Relaxed structures: CuInW2O8

In CuInW2O8, a fraction x of the In atoms was replaced by Ga. Every composition used one cell of 24 atoms with 2 of these sites, and the atoms and the lattice relaxed.

Cu2InGaW4O16 (C2), relaxed in HSE06:
{"group": "C2", "cell": {"a": 9.528, "b": 11.67, "c": 4.929, "beta": 91.02}, "sites": [["Cu", "2a", 0, 0.8553, 0], ["Cu", "2b", 0, 0.1412, 0.5], ["Ga", "2b", 0, 0.6639, 0.5], ["In", "2a", 0, 0.331, 0], ["O", "4c", 0.1177, 0.677, 0.8236], ["O", "4c", 0.1181, 0.8071, 0.3591], ["O", "4c", 0.1278, 0.322, 0.3579], ["O", "4c", 0.1323, 0.1894, 0.8637], ["O", "4c", 0.1331, 0.5616, 0.3195], ["O", "4c", 0.1452, 0.444, 0.824], ["O", "4c", 0.1491, 0.0475, 0.299], ["O", "4c", 0.1498, 0.9561, 0.7973], ["W", "4c", 0.2402, 0.9097, 0.4877], ["W", "4c", 0.2427, 0.5899, 0.0044]]}

Cu2InGaW4O16 (C2), relaxed in r2SCAN:
{"group": "C2", "cell": {"a": 9.418, "b": 11.549, "c": 4.933, "beta": 91.11}, "sites": [["Cu", "2a", 0, 0.8404, 0], ["Cu", "2b", 0, 0.1552, 0.5], ["Ga", "2b", 0, 0.6628, 0.5], ["In", "2a", 0, 0.3337, 0], ["O", "4c", 0.115, 0.8069, 0.3516], ["O", "4c", 0.1187, 0.6811, 0.8262], ["O", "4c", 0.126, 0.1889, 0.8506], ["O", "4c", 0.1281, 0.3177, 0.3581], ["O", "4c", 0.134, 0.5596, 0.319], ["O", "4c", 0.1434, 0.051, 0.306], ["O", "4c", 0.1441, 0.9524, 0.8059], ["O", "4c", 0.1456, 0.4459, 0.8201], ["W", "4c", 0.238, 0.9107, 0.4925], ["W", "4c", 0.2472, 0.5896, 0.0019]]}

CuGaW2O8 (C2/c), relaxed in HSE06:
{"group": "C2/c", "cell": {"a": 9.294, "b": 11.477, "c": 4.911, "beta": 90.74}, "sites": [["Cu", "4e", 0, 0.1507, 0.75], ["Ga", "4e", 0, 0.3331, 0.25], ["O", "8f", 0.1173, 0.322, 0.5816], ["O", "8f", 0.1252, 0.1955, 0.1178], ["O", "8f", 0.1353, 0.4386, 0.0779], ["O", "8f", 0.1488, 0.0452, 0.5491], ["W", "8f", 0.2486, 0.409, 0.7575]]}
